Relaxed structures: Ge2BiSb3Te8

A uniaxial stress strained Ge2BiSb3Te8 along [100]. Positive strain is tensile. Indices refer to the conventional cell of the ordered crystal (Cm). The atoms and the rest of the lattice relaxed, so that the only stress is the imposed one.

Ge2BiSb3Te8 (Cm), -0.8% uniaxial strain along [100], relaxed in PBEsol:
{"group": "Cm", "cell": {"a": 13.281, "b": 6.021, "c": 12.222, "beta": 114.46}, "sites": [["Bi", "2a", 0.4813, 0, 0.2332], ["Ge", "2a", 0.487, 0.5, 0.9782], ["Ge", "2a", 0.4887, 0.5, 0.4816], ["Sb", "2a", 0.2495, 0.5, 0.1077], ["Sb", "2a", 0.2532, 0.5, 0.6104], ["Sb", "2a", 0.4822, 0, 0.7341], ["Te", "2a", 0.0042, 0.5, 0.9965], ["Te", "2a", 0.0064, 0.5, 0.5043], ["Te", "2a", 0.0141, 0, 0.7619], ["Te", "2a", 0.0162, 0, 0.2665], ["Te", "2a", 0.2425, 0, 0.1527], ["Te", "2a", 0.2501, 0, 0.6565], ["Te", "2a", 0.2611, 0.5, 0.8821], ["Te", "2a", 0.2634, 0.5, 0.3843]]}

Ge2BiSb3Te8 (Cm), -1.6% uniaxial strain along [100], relaxed in PBEsol:
{"group": "Cm", "cell": {"a": 13.174, "b": 6.02, "c": 12.237, "beta": 114.06}, "sites": [["Bi", "2a", 0.4819, 0, 0.2329], ["Ge", "2a", 0.4877, 0.5, 0.9776], ["Ge", "2a", 0.4896, 0.5, 0.4815], ["Sb", "2a", 0.2491, 0.5, 0.1076], ["Sb", "2a", 0.2527, 0.5, 0.6105], ["Sb", "2a", 0.4828, 0, 0.7338], ["Te", "2a", 0.0028, 0.5, 0.9954], ["Te", "2a", 0.0051, 0.5, 0.5034], ["Te", "2a", 0.0151, 0, 0.762], ["Te", "2a", 0.0172, 0, 0.2671], ["Te", "2a", 0.242, 0, 0.1532], ["Te", "2a", 0.2495, 0, 0.6571], ["Te", "2a", 0.2609, 0.5, 0.8827], ["Te", "2a", 0.2634, 0.5, 0.3851]]}

Ge2BiSb3Te8 (Cm), -2.4% uniaxial strain along [100], relaxed in PBEsol:
{"group": "Cm", "cell": {"a": 13.064, "b": 6.019, "c": 12.255, "beta": 113.64}, "sites": [["Bi", "2a", 0.4826, 0, 0.2323], ["Ge", "2a", 0.4886, 0.5, 0.977], ["Ge", "2a", 0.4904, 0.5, 0.4815], ["Sb", "2a", 0.2487, 0.5, 0.1075], ["Sb", "2a", 0.2522, 0.5, 0.6106], ["Sb", "2a", 0.4834, 0, 0.7334], ["Te", "2a", 0.0014, 0.5, 0.9943], ["Te", "2a", 0.0037, 0.5, 0.5024], ["Te", "2a", 0.0161, 0, 0.7622], ["Te", "2a", 0.0183, 0, 0.2681], ["Te", "2a", 0.2415, 0, 0.1535], ["Te", "2a", 0.249, 0, 0.6577], ["Te", "2a", 0.2609, 0.5, 0.8833], ["Te", "2a", 0.2633, 0.5, 0.3861]]}

Ge2BiSb3Te8 (Cm), -2.4% uniaxial strain along [100], other dimensions held, relaxed in PBEsol:
{"group": "Cm", "cell": {"a": 13.067, "b": 6.021, "c": 12.157, "beta": 114.31}, "sites": [["Bi", "2a", 0.4833, 0, 0.2329], ["Ge", "2a", 0.4889, 0.5, 0.9787], ["Ge", "2a", 0.491, 0.5, 0.4827], ["Sb", "2a", 0.249, 0.5, 0.1084], ["Sb", "2a", 0.2525, 0.5, 0.6111], ["Sb", "2a", 0.4844, 0, 0.7342], ["Te", "2a", 0.0002, 0.5, 0.9937], ["Te", "2a", 0.0026, 0.5, 0.5018], ["Te", "2a", 0.017, 0, 0.7629], ["Te", "2a", 0.019, 0, 0.2679], ["Te", "2a", 0.2412, 0, 0.1534], ["Te", "2a", 0.2486, 0, 0.6565], ["Te", "2a", 0.2598, 0.5, 0.8816], ["Te", "2a", 0.2626, 0.5, 0.3841]]}
